Relaxed structures: MgAl2O4

Biaxial strain was applied to MgAl2O4 in the (111) plane. Positive strain is tensile. The atoms and the rest of the lattice relaxed, so that the only stress is the imposed one.

MgAl2O4 (Fd-3m), relaxed in MS-B86bl (VASP):
{"group": "Fd-3m", "origin": 2, "cell": {"a": 8.154}, "sites": [["Al", "16c", 0, 0, 0], ["Mg", "8b", 0.125, 0.125, 0.625], ["O", "32e", 0.0136, 0.0136, 0.2364]]}

MgAl2O4 (Fd-3m), -0.8% biaxial strain in the (111) plane, relaxed in r2SCAN (VASP):
{"group": "R-3m", "cell": {"a": 5.666, "c": 14.047}, "sites": [["Al", "3b", 0, 0, 0.5], ["Al", "9e", 0, 0.5, 0], ["Mg", "6c", 0, 0, 0.126], ["O", "6c", 0, 0, 0.2638], ["O", "18h", 0.0354, 0.5177, 0.2544]]}

MgAl2O4 (Fd-3m), -0.8% biaxial strain in the (111) plane, relaxed in PBEsol (VASP):
{"group": "R-3m", "cell": {"a": 5.686, "c": 14.097}, "sites": [["Al", "3a", 0, 0, 0], ["Al", "9d", 0, 0.5, 0.5], ["Mg", "6c", 0, 0, 0.374], ["O", "6c", 0, 0, 0.2363], ["O", "18h", 0.0353, 0.5177, 0.7544]]}

MgAl2O4 (Fd-3m), -0.8% biaxial strain in the (111) plane, relaxed in MS-B86bl (VASP):
{"group": "R-3m", "cell": {"a": 5.72, "c": 14.178}, "sites": [["Al", "3b", 0, 0, 0.5], ["Al", "9e", 0, 0.5, 0], ["Mg", "6c", 0, 0, 0.126], ["O", "6c", 0, 0, 0.2639], ["O", "18h", 0.0357, 0.5178, 0.2545]]}

MgAl2O4 (Fd-3m), -1.6% biaxial strain in the (111) plane, relaxed in r2SCAN (VASP):
{"group": "R-3m", "cell": {"a": 5.621, "c": 14.104}, "sites": [["Al", "3b", 0, 0, 0.5], ["Al", "9e", 0, 0.5, 0], ["Mg", "6c", 0, 0, 0.127], ["O", "6c", 0, 0, 0.2641], ["O", "18h", 0.0347, 0.5174, 0.2543]]}

MgAl2O4 (Fd-3m), -1.6% biaxial strain in the (111) plane, relaxed in PBEsol (VASP):
{"group": "R-3m", "cell": {"a": 5.64, "c": 14.156}, "sites": [["Al", "3b", 0, 0, 0.5], ["Al", "9e", 0, 0.5, 0], ["Mg", "6c", 0, 0, 0.127], ["O", "6c", 0, 0, 0.264], ["O", "18h", 0.0346, 0.5173, 0.2543]]}

MgAl2O4 (Fd-3m), -1.6% biaxial strain in the (111) plane, relaxed in MS-B86bl (VASP):
{"group": "R-3m", "cell": {"a": 5.673, "c": 14.233}, "sites": [["Al", "3a", 0, 0, 0], ["Al", "9d", 0, 0.5, 0.5], ["Mg", "6c", 0, 0, 0.373], ["O", "6c", 0, 0, 0.2358], ["O", "18h", 0.0349, 0.5175, 0.7544]]}

MgAl2O4 (Fd-3m), -2.4% biaxial strain in the (111) plane, relaxed in r2SCAN (VASP):
{"group": "R-3m", "cell": {"a": 5.575, "c": 14.161}, "sites": [["Al", "3a", 0, 0, 0], ["Al", "9d", 0, 0.5, 0.5], ["Mg", "6c", 0, 0, 0.3719], ["O", "6c", 0, 0, 0.2357], ["O", "18h", 0.034, 0.517, 0.7543]]}

MgAl2O4 (Fd-3m), -2.4% biaxial strain in the (111) plane, relaxed in PBEsol (VASP):
{"group": "R-3m", "cell": {"a": 5.594, "c": 14.215}, "sites": [["Al", "3b", 0, 0, 0.5], ["Al", "9e", 0, 0.5, 0], ["Mg", "6c", 0, 0, 0.1281], ["O", "6c", 0, 0, 0.2642], ["O", "18h", 0.0339, 0.5169, 0.2542]]}

MgAl2O4 (Fd-3m), -2.4% biaxial strain in the (111) plane, relaxed in MS-B86bl (VASP):
{"group": "R-3m", "cell": {"a": 5.627, "c": 14.289}, "sites": [["Al", "3a", 0, 0, 0], ["Al", "9d", 0, 0.5, 0.5], ["Mg", "6c", 0, 0, 0.372], ["O", "6c", 0, 0, 0.2356], ["O", "18h", 0.0342, 0.5171, 0.7543]]}

MgAl2O4 (Fd-3m), -2.4% biaxial strain in the (111) plane, other dimensions held, relaxed in r2SCAN (VASP):
{"group": "R-3m", "cell": {"a": 5.575, "c": 13.992}, "sites": [["Al", "3a", 0, 0, 0], ["Al", "9d", 0, 0.5, 0.5], ["Mg", "6c", 0, 0, 0.3729], ["O", "6c", 0, 0, 0.2362], ["O", "18h", 0.034, 0.517, 0.7543]]}

MgAl2O4 (Fd-3m), -2.4% biaxial strain in the (111) plane, other dimensions held, relaxed in PBEsol (VASP):
{"group": "R-3m", "cell": {"a": 5.594, "c": 14.039}, "sites": [["Al", "3b", 0, 0, 0.5], ["Al", "9e", 0, 0.5, 0], ["Mg", "6c", 0, 0, 0.1271], ["O", "6c", 0, 0, 0.2637], ["O", "18h", 0.0339, 0.517, 0.2543]]}

MgAl2O4 (Fd-3m), -2.4% biaxial strain in the (111) plane, other dimensions held, relaxed in MS-B86bl (VASP):
{"group": "R-3m", "cell": {"a": 5.627, "c": 14.123}, "sites": [["Al", "3a", 0, 0, 0], ["Al", "9d", 0, 0.5, 0.5], ["Mg", "6c", 0, 0, 0.3729], ["O", "6c", 0, 0, 0.2361], ["O", "18h", 0.0343, 0.5171, 0.7543]]}
